Crystal record: Ru3Cu2 (R-3m)

Ru3Cu2 was derived from Pt3Cu2 (R-3m) by replacing Pt by Ru.

How was it computed?
Structure relaxed by r2SCAN in a DFT program. Relaxed separately: the hybrid HSE06, PBEsol and the machine-learned potential SevenNet-l3i5.

Computing times, on virtual CPUs of a shared AMD EPYC server
Method | k-points | One run
r2SCAN | 17×17×17 | 2.5 min on 1 CPU
PBEsol | 17×17×17 | 84 s on 1 CPU
HSE12 | 14×14×14 | 47 s on 16 CPUs
HSE06 | 14×14×14 | 41 s on 16 CPUs
SevenNet-l3i5 | n/a | under 1 s on 1 CPU
One run is the wall time to compute the 5-atom cell from scratch, at fixed geometry with those k-points, plus any analysis of its bands, orbitals and charges, which differs between methods.

HSE06 tends to make a metal's bands too wide and its moments too large, so a GGA is often nearer to measurement. The density of states is a broadened average over interpolated bands, and can be 20% or more from the value at the Fermi level itself.

What does the calculation predict?
Property | r2SCAN | HSE06 | PBEsol | SevenNet-l3i5
Formation energy (eV/atom) | 0.247 | 0.293 | 0.249 | 0.295
Volume per atom (Å³) | 13.02 | 13.02 | 12.84 | 13.58
Bulk modulus (GPa) | n/a | n/a | 250 | 204
Density of states at E_F (states/eV per atom) | 1.16 | 0.83 | 1.19 | n/a
Shear modulus (GPa) | n/a | n/a | 108 | 53
Debye temperature from elasticity (K) | n/a | n/a | 442 | 315
Highest phonon at Γ (cm⁻¹) | n/a | n/a | 271 | 236

It has no band gap in r2SCAN, and the states at the Fermi level are mainly Ru d. It has none in HSE12 or HSE06 either.

What is known of its stability?
At 0 K, PBEsol finds no imaginary vibration at the zone centre. In r2SCAN it is unstable against its elements.

Where are the atoms?
The crystal is trigonal (R-3m). Its primitive cell in extended XYZ format, in Å:
5
Lattice="2.648 0 0 -1.324 -2.2932 0 0 1.5288 -10.7166" pbc="T T T"
Cu 1.324 0.764 -8.587
Cu 0 -1.529 -2.13
Ru 0 0 0
Ru 1.324 -0.764 -4.328
Ru 0 0 -6.389